Relaxed structures: HfTiO4

Films of HfTiO4 with (001) faces were cut to different thicknesses. Each has the bulk's composition, and bare surfaces. Indices refer to the conventional cell of the ordered crystal (P21). The in-plane lattice was held at the bulk's, and all atoms relaxed.

HfTiO4 (P21), relaxed in PBEsol (Quantum ESPRESSO):
{"group": "P2_1", "cell": {"a": 4.837, "b": 4.934, "c": 5.085, "beta": 90.08}, "sites": [["Hf", "2a", 0.2655, 0.7434, 0.4652], ["O", "2a", 0.0483, 0.87, 0.1244], ["O", "2a", 0.0984, 0.3549, 0.3684], ["O", "2a", 0.4454, 0.0014, 0.7754], ["O", "2a", 0.4674, 0.4986, 0.7459], ["Ti", "2a", 0.2751, 0.2576, 0.0294]]}

The (001) surface of HfTiO4 (P21), 5.1 Å film, relaxed in PBEsol (Quantum ESPRESSO):
12
Lattice="4.8366 0 0 0 4.9337 0 0 0 17.7226" pbc="T T F"
O 0.276 0.719 6.735
O 2.254 2.312 6.827
Hf 1.104 3.892 6.856
Ti 1.281 1.437 8.136
O 2.314 4.741 8.135
O 0.069 3.051 8.221
O 4.781 0.584 9.502
O 2.536 2.274 9.587
Ti 3.569 3.904 9.586
Hf 3.746 1.426 10.867
O 2.595 4.779 10.896
O 4.574 3.186 10.988

The (001) surface of HfTiO4 (P21), 10.2 Å film, relaxed in PBEsol (Quantum ESPRESSO):
24
Lattice="4.8366 0 0 0 4.9337 0 0 0 22.7996" pbc="T T F"
O 0.604 0.889 6.498
Hf 1.285 3.976 6.711
O 2.594 2.653 7.333
O 2.351 0.031 8.016
O 0.099 3.179 7.981
Ti 1.065 1.457 8.321
Ti 3.313 3.587 9.01
O 4.644 0.59 9.299
O 2.186 2.243 9.745
O 2.446 4.623 10.437
O 4.479 2.99 10.595
Hf 3.637 1.153 11.124
Hf 1.22 3.62 11.676
O 0.377 0.524 12.205
O 2.41 2.156 12.362
O 2.67 4.71 13.055
O 0.213 3.057 13.501
Ti 1.543 1.12 13.79
Ti 3.791 3.924 14.478
O 4.758 0.712 14.819
O 2.506 2.498 14.784
O 2.262 0.186 15.467
Hf 3.571 1.509 16.089
O 4.252 3.355 16.301

The (001) surface of HfTiO4 (P21), 15.2 Å film, relaxed in PBEsol (Quantum ESPRESSO):
36
Lattice="4.8366 0 0 0 4.9337 0 0 0 27.8765" pbc="T T F"
O 0.657 1.018 6.254
Hf 1.321 4.1 6.486
O 2.623 2.777 7.099
O 0.103 3.293 7.715
O 2.327 0.136 7.855
Ti 1.06 1.584 8.088
Ti 3.345 3.71 8.783
O 4.634 0.671 9.022
O 2.21 2.348 9.494
O 4.542 3.074 10.306
O 2.509 4.684 10.323
Hf 3.659 1.302 10.849
Hf 1.239 3.661 11.502
O 0.233 0.455 11.979
O 2.342 2.092 12.136
O 0.095 2.827 13.193
O 2.377 4.588 13.157
Ti 1.246 1.206 13.616
Ti 3.617 3.673 14.261
O 4.768 0.36 14.684
O 2.486 2.121 14.72
O 2.521 4.559 15.741
O 4.63 2.922 15.897
Hf 3.624 1.194 16.374
Hf 1.204 3.769 17.027
O 0.321 0.607 17.57
O 2.355 2.217 17.554
O 2.653 4.814 18.382
O 0.229 3.138 18.854
Ti 1.518 1.243 19.093
Ti 3.803 4.05 19.788
O 2.536 2.603 20.022
O 4.76 0.826 20.162
O 2.24 0.31 20.777
Hf 3.542 1.633 21.391
O 4.206 3.485 21.622
